Monoclinic SnGe3Si12 from first principles

The starting structure is that of Si (Fd-3m), with 1/16 of the Si replaced by Sn and 3/16 of the Si replaced by Ge in one ordered arrangement.

How was it computed?
The geometry is from PBEsol (our DFT code, 420 eV cutoff) under symmetry constraints. Single-point runs followed with the hybrid HSE06@PBE (GPAW). Values from the machine-learned potential PET-MAD-S 1.6 follow a separate relaxation.

Computing times, on virtual CPUs of a shared Intel Xeon (Granite Rapids) server
Method | k-points | One run
PBEsol (our DFT code) | 6×6×6 | 5.1 min on 8 CPUs
r2SCAN (our DFT code) | 6×6×6 | 12 min on 2 CPUs
HSE06@PBE (GPAW) | 3×3×3 | not given
PET-MAD-S 1.6 | n/a | under 1 s on 1 CPU
One run is the wall time to compute the 16-atom cell from scratch, at fixed geometry with those k-points, plus any analysis of its bands, orbitals and charges, which differs between methods.

Where are the atoms?
data_SnGe3Si12
_symmetry_space_group_name_H-M 'Cm'
_symmetry_Int_Tables_number 8
_cell_length_a 17.064
_cell_length_b 3.921
_cell_length_c 12.995
_cell_angle_alpha 90
_cell_angle_beta 128.5
_cell_angle_gamma 90
loop_
_atom_site_label
_atom_site_fract_x
_atom_site_fract_y
_atom_site_fract_z
Si1 0.2208 0 0.9053
Si2 0.8119 0 0.9366
Si3 0.4781 0 0.6745
Si4 0.0643 0 0.6958
Si5 0.8471 0 0.7868
Si6 0.4394 0 0.8194
Si7 0.7084 0 0.4037
Si8 0.9661 0 0.1499
Si9 0.3445 0 0.2672
Si10 0.9364 0 0.304
Si11 0.5971 0 0.0311
Si12 0.187 0 0.0565
Ge1 0.0874 0 0.5313
Ge2 0.6872 0 0.5681
Ge3 0.5595 0 0.1817
Sn1 0.3148 0 0.438

What does the calculation predict?
Band gap (eV): PBEsol gives 0.15, HSE06@PBE gives 0.84
Formation energy (eV/atom): PBEsol gives 0.040, PET-MAD-S 1.6 gives 0.038
Volume per atom (Å³): PBEsol gives 21.27, PET-MAD-S 1.6 gives 21.42
Bulk modulus (GPa): PET-MAD-S 1.6 gives 80

What is known of its stability?
At 0 K, PET-MAD-S 1.6 finds no imaginary vibration in a supercell of 32 atoms. In PBEsol it is unstable against its elements.